Relaxed structures: Ti2AlN

In Ti2AlN, one Al atom in 8 was replaced by Li or As. All runs used one cell of 32 atoms, in which the atoms and the lattice relaxed.

Ti2AlN (P63/mmc), relaxed in r2SCAN+SOC:
{"group": "P6_3/mmc", "cell": {"a": 2.977, "c": 13.614}, "sites": [["Al", "2c", "1/3", "2/3", 0.25], ["N", "2a", 0, 0, 0], ["Ti", "4f", "1/3", "2/3", 0.5856]]}

Li substituting for Al in Ti2AlN (P63/mmc), 1 in 8, relaxed in r2SCAN:
{"group": "P-6m2", "cell": {"a": 5.97, "c": 13.64}, "sites": [["Al", "1f", "2/3", "1/3", 0.5], ["Al", "3j", 0.0009, 0.5004, 0], ["Al", "3k", 0.1667, 0.3333, 0.5], ["Li", "1a", 0, 0, 0], ["N", "2h", "1/3", "2/3", 0.2494], ["N", "6n", 0.3344, 0.1672, 0.2509], ["Ti", "2g", 0, 0, 0.3357], ["Ti", "2i", "2/3", "1/3", 0.1654], ["Ti", "6n", 0.1661, 0.3322, 0.1673], ["Ti", "6n", 0.5002, 0.0004, 0.3362]]}

Li substituting for Al in Ti2AlN (P63/mmc), 1 in 8, relaxed in PBEsol:
{"group": "P-6m2", "cell": {"a": 5.943, "c": 13.553}, "sites": [["Al", "1f", "2/3", "1/3", 0.5], ["Al", "3j", 0.0001, 0.5, 0], ["Al", "3k", 0.1666, 0.3331, 0.5], ["Li", "1a", 0, 0, 0], ["N", "2h", "1/3", "2/3", 0.2496], ["N", "6n", 0.3343, 0.1672, 0.2508], ["Ti", "2g", 0, 0, 0.3349], ["Ti", "2i", "2/3", "1/3", 0.1659], ["Ti", "6n", 0.1665, 0.333, 0.1677], ["Ti", "6n", 0.5002, 0.0005, 0.3355]]}

Li substituting for Al in Ti2AlN (P63/mmc), 1 in 8, relaxed in r2SCAN+SOC:
{"group": "P-6m2", "cell": {"a": 5.969, "c": 13.645}, "sites": [["Al", "1f", "2/3", "1/3", 0.5], ["Al", "3j", 0.0009, 0.5004, 0], ["Al", "3k", 0.1667, 0.3333, 0.5], ["Li", "1a", 0, 0, 0], ["N", "2h", "1/3", "2/3", 0.2494], ["N", "6n", 0.3344, 0.1672, 0.2509], ["Ti", "2g", 0, 0, 0.3358], ["Ti", "2i", "2/3", "1/3", 0.1654], ["Ti", "6n", 0.1661, 0.3322, 0.1673], ["Ti", "6n", 0.5002, 0.0004, 0.3363]]}

Li substituting for Al in Ti2AlN (P63/mmc), 1 in 8, relaxed in HSE06:
{"group": "P-6m2", "cell": {"a": 5.947, "c": 13.562}, "sites": [["Al", "1f", "2/3", "1/3", 0.5], ["Al", "3j", 0.0005, 0.5003, 0], ["Al", "3k", 0.1668, 0.3337, 0.5], ["Li", "1a", 0, 0, 0], ["N", "2h", "1/3", "2/3", 0.2489], ["N", "6n", 0.3344, 0.1672, 0.2508], ["Ti", "2g", 0, 0, 0.3354], ["Ti", "2i", "2/3", "1/3", 0.1659], ["Ti", "6n", 0.1656, 0.3313, 0.1675], ["Ti", "6n", 0.5001, 0.0003, 0.336]]}

As substituting for Al in Ti2AlN (P63/mmc), 1 in 8, relaxed in r2SCAN:
{"group": "P-6m2", "cell": {"a": 5.953, "c": 13.528}, "sites": [["Al", "1f", "2/3", "1/3", 0.5], ["Al", "3j", 0.5039, 0.0079, 0], ["Al", "3k", 0.1671, 0.3343, 0.5], ["As", "1a", 0, 0, 0], ["N", "2h", "1/3", "2/3", 0.2478], ["N", "6n", 0.332, 0.166, 0.2489], ["Ti", "2g", 0, 0, 0.3347], ["Ti", "2i", "2/3", "1/3", 0.1636], ["Ti", "6n", 0.0007, 0.5004, 0.3343], ["Ti", "6n", 0.1661, 0.3322, 0.1608]]}

As substituting for Al in Ti2AlN (P63/mmc), 1 in 8, relaxed in PBEsol:
{"group": "P-6m2", "cell": {"a": 5.925, "c": 13.446}, "sites": [["Al", "1f", "2/3", "1/3", 0.5], ["Al", "3j", 0.5038, 0.0075, 0], ["Al", "3k", 0.1671, 0.3342, 0.5], ["As", "1a", 0, 0, 0], ["N", "2h", "1/3", "2/3", 0.2477], ["N", "6n", 0.3321, 0.166, 0.2489], ["Ti", "2g", 0, 0, 0.3341], ["Ti", "2i", "2/3", "1/3", 0.164], ["Ti", "6n", 0.0007, 0.5004, 0.3336], ["Ti", "6n", 0.1659, 0.3318, 0.1613]]}

As substituting for Al in Ti2AlN (P63/mmc), 1 in 8, relaxed in r2SCAN+SOC:
{"group": "P-6m2", "cell": {"a": 5.954, "c": 13.526}, "sites": [["Al", "1f", "2/3", "1/3", 0.5], ["Al", "3j", 0.5039, 0.0079, 0], ["Al", "3k", 0.1671, 0.3343, 0.5], ["As", "1a", 0, 0, 0], ["N", "2h", "1/3", "2/3", 0.2477], ["N", "6n", 0.332, 0.166, 0.2489], ["Ti", "2g", 0, 0, 0.3347], ["Ti", "2i", "2/3", "1/3", 0.1635], ["Ti", "6n", 0.0007, 0.5004, 0.3342], ["Ti", "6n", 0.1661, 0.3322, 0.1607]]}

As substituting for Al in Ti2AlN (P63/mmc), 1 in 8, relaxed in HSE06:
{"group": "P-6m2", "cell": {"a": 5.923, "c": 13.483}, "sites": [["Al", "1f", "2/3", "1/3", 0.5], ["Al", "3j", 0.5039, 0.0078, 0], ["Al", "3k", 0.1672, 0.3345, 0.5], ["As", "1a", 0, 0, 0], ["N", "2h", "1/3", "2/3", 0.248], ["N", "6n", 0.332, 0.166, 0.2492], ["Ti", "2g", 0, 0, 0.3346], ["Ti", "2i", "2/3", "1/3", 0.1639], ["Ti", "6n", 0.0006, 0.5003, 0.334], ["Ti", "6n", 0.1658, 0.3316, 0.1613]]}
